Computed properties of Sr3HfFeRuO9 (P3m1)

This crystal was built from Sr3HfFe2O9 (P-3m1) by replacing 50% of the Fe by Ru in an ordered pattern.

r2SCAN: meta-GGA DFT (VASP), gave the structure
PBEsol: plane-wave DFT (GPAW), relaxed for itself

Computing times, on virtual CPUs of a shared Intel Xeon server
Method | k-points | One run
r2SCAN (VASP) | 7×7×5 | not given
r2SCAN (GPAW) | 7×7×5 | 16 min on 8 CPUs
PBEsol (GPAW) | 7×7×5 | 6.5 min on 8 CPUs
SCAN+rVV10 (VASP) | 7×7×5 | not given
HSE06 (VASP) | 4×4×3 | not given
One run is the wall time to compute the 15-atom cell from scratch, at fixed geometry with those k-points, plus any analysis of its bands, orbitals and charges, which differs between methods.

A machine-learned potential finds that this structure, once disturbed, distorts and gains at least 6 meV per atom. r2SCAN tends to overstate a metal's moments. r2SCAN often misses the gap of magnetic compounds like this one. The density of states is a broadened average over interpolated bands, and can be 20% or more from the value at the Fermi level itself. The spins were started parallel, and another order may lie lower.

The crystal is trigonal (P3m1). Its primitive cell in extended XYZ format, in Å:
15
Lattice="5.566 0 0 -2.783 4.8203 0 0 0 6.8358" pbc="T T T"
O 2.783 0.035 0.025
O 4.144 2.393 0.025
O 1.422 2.393 0.025
O -1.367 4.003 4.595
O 4.122 0.834 2.217
O 0 1.635 4.595
O 2.783 3.153 2.217
O 1.367 4.003 4.595
O 1.444 0.834 2.217
Ru 0 3.214 5.77
Fe 2.783 1.607 1.116
Sr 0 0 0.007
Sr 0 3.214 2.212
Sr 2.783 1.607 4.606
Hf 0 0 3.374

Method | Formation energy (eV/atom) | Spin moment per atom (μB) | Volume per atom (Å³) | Density of states within 0.4 eV of E_F (states/eV per atom)
r2SCAN | −2.659 | 0.32 | 12.23 | 0.31
PBEsol | −2.427 | 0.27 | 12.03 | 0.29

It has no band gap in r2SCAN, and the states at the Fermi level are mainly Fe d and O p. In GPAW, r2SCAN converged to another spin state. SCAN+rVV10 in the program VASP disagrees on the spin moment per atom, giving 0.51 μB. PBEsol+U in the program VASP disagrees on the density of states within 0.4 eV of E_F, giving 0.46 states/eV per atom. PBEsol+DMFT in the program w2dynamics has no result, as it moved more charge than its fixed density allows.

At 0 K, the machine-learned potential SevenNet-0 finds it unstable, with imaginary vibration at the zone centre (down to 90i cm⁻¹).